Relaxed structures: PtPdSi2

In PtPdSi2, every Pd atom was replaced by Co or Ni. Each began in the structure of PtPdSi2, and the atoms and the lattice relaxed within its symmetry.

PtNiSi2 (Pmc21), held on the lattice of PtPdSi2, relaxed in PBE (VASP):
{"group": "Pmc2_1", "cell": {"a": 3.571, "b": 6.067, "c": 5.619}, "sites": [["Ni", "2a", 0, 0.0432, 0.4964], ["Pt", "2b", 0.5, 0.4341, 0.5075], ["Si", "2a", 0, 0.3146, 0.1824], ["Si", "2b", 0.5, 0.1515, 0.8137]]}
